Trigonal Cu2C2N2SeS from first principles

This crystal was derived from CuCNS (P63mc) by making a 1 + 1 superlattice of S and Se (0001) planes.

Method
Structure relaxed by HSE06 in the program VASP. Relaxed separately: r2SCAN (VASP) and the machine-learned potential MACE-MPA-0.

Computing times, on virtual CPUs of a shared Intel Xeon server
Method | k-points | One run
HSE06 (VASP) | 6×6×2 | not given
r2SCAN (VASP) | 8×8×2 | not given
rSCAN (GPAW) | 8×8×2 | 11 min on 6 CPUs
r2SCAN-L (VASP) | 8×8×2 | not given
B1WC (VASP) | 4×4×1 | not given
MACE-MPA-0 | n/a | under 1 s on 1 CPU
One run is the wall time to compute the 8-atom cell from scratch, at fixed geometry with those k-points, plus any analysis of its bands, orbitals and charges, which differs between methods. Semilocal runs correct the energies, forces and stresses of HSE06 (VASP) for a coarse k-mesh, and a single run's time leaves them out.

The formation energy's elemental references include diamond-cubic C and the S8 molecule. The HSE06 k-mesh is coarse, which can put its gap about 0.05 eV off.

Properties
Property | HSE06 | r2SCAN | MACE-MPA-0
Band gap (eV) | 3.05 | 2.13 | n/a
Formation energy (eV/atom) | 0.144 | 0.153 | 0.130
Volume per atom (Å³) | 19.21 | 18.27 | 18.92
Bulk modulus (GPa) | n/a | n/a | 46
Harmonic-mean electron mass (m_e) | 0.497 | n/a | n/a
Harmonic-mean hole mass (m_e) | 0.63 | 0.65 | n/a

In HSE06 the gap is direct; the valence edge is mainly Cu d and Se p; the conduction edge is mainly Cu s and S s.

Stability
At 0 K, MACE-MPA-0 finds no imaginary vibration in a supercell of 32 atoms. In HSE06 it is unstable against its elements.

Structure
The crystal is trigonal (P3m1). Its primitive cell in JSON:
{"lattice_angstrom": [[4.0013, 0.0, 0.0], [-2.0007, 3.4653, 0.0], [0.0, 0.0, 11.0833]], "species": ["C", "C", "N", "N", "Se", "S", "Cu", "Cu"], "fractional": [[0.3333, 0.6667, 0.2727], [0.6667, 0.3333, 0.783], [0.3333, 0.6667, 0.1682], [0.6667, 0.3333, 0.6782], [0.3333, 0.6667, 0.4368], [0.6667, 0.3333, 0.9324], [0.3333, 0.6667, 0.9939], [0.6667, 0.3333, 0.505]]}